Relaxed structures: RuRhAl2

In RuRhAl2, every Rh atom was replaced by Co or Ni. Each began in the structure of RuRhAl2, and the atoms and the lattice relaxed within its symmetry.

RuRhAl2 (P4/mmm), relaxed in vdW-DF-cx (SIESTA):
{"group": "P4/mmm", "cell": {"a": 4.222, "c": 3.0}, "sites": [["Al", "2f", 0, 0.5, 0], ["Rh", "1d", 0.5, 0.5, 0.5], ["Ru", "1b", 0, 0, 0.5]]}

RuCoAl2 (P4/mmm), relaxed in LDA (VASP):
{"group": "P4/mmm", "cell": {"a": 4.061, "c": 2.925}, "sites": [["Al", "2f", 0, 0.5, 0], ["Co", "1d", 0.5, 0.5, 0.5], ["Ru", "1b", 0, 0, 0.5]]}

RuCoAl2 (P4/mmm), relaxed in vdW-DF-cx (SIESTA):
{"group": "P4/mmm", "cell": {"a": 4.117, "c": 2.963}, "sites": [["Al", "2f", 0, 0.5, 0], ["Co", "1d", 0.5, 0.5, 0.5], ["Ru", "1b", 0, 0, 0.5]]}

RuNiAl2 (P4/mmm), relaxed in LDA (VASP):
{"group": "P4/mmm", "cell": {"a": 4.041, "c": 2.986}, "sites": [["Al", "2f", 0, 0.5, 0], ["Ni", "1d", 0.5, 0.5, 0.5], ["Ru", "1b", 0, 0, 0.5]]}

RuNiAl2 (P4/mmm), relaxed in vdW-DF-cx (SIESTA):
{"group": "P4/mmm", "cell": {"a": 4.096, "c": 3.025}, "sites": [["Al", "2f", 0, 0.5, 0], ["Ni", "1d", 0.5, 0.5, 0.5], ["Ru", "1b", 0, 0, 0.5]]}

RuCoAl2 (P4/mmm), held on the lattice of RuRhAl2, spin-polarized, relaxed in PBEsol (Quantum ESPRESSO):
{"group": "P4/mmm", "cell": {"a": 4.197, "c": 2.979}, "sites": [["Al", "2f", 0, 0.5, 0], ["Co", "1d", 0.5, 0.5, 0.5], ["Ru", "1b", 0, 0, 0.5]]}

RuCoAl2 (P4/mmm), held on the lattice of RuRhAl2, spin-polarized, relaxed in LDA (VASP):
{"group": "P4/mmm", "cell": {"a": 4.171, "c": 2.961}, "sites": [["Al", "2f", 0, 0.5, 0], ["Co", "1d", 0.5, 0.5, 0.5], ["Ru", "1b", 0, 0, 0.5]]}

RuCoAl2 (P4/mmm), held on the lattice of RuRhAl2, spin-polarized, relaxed in vdW-DF-cx (SIESTA):
{"group": "P4/mmm", "cell": {"a": 4.222, "c": 3.0}, "sites": [["Al", "2f", 0, 0.5, 0], ["Co", "1d", 0.5, 0.5, 0.5], ["Ru", "1b", 0, 0, 0.5]]}
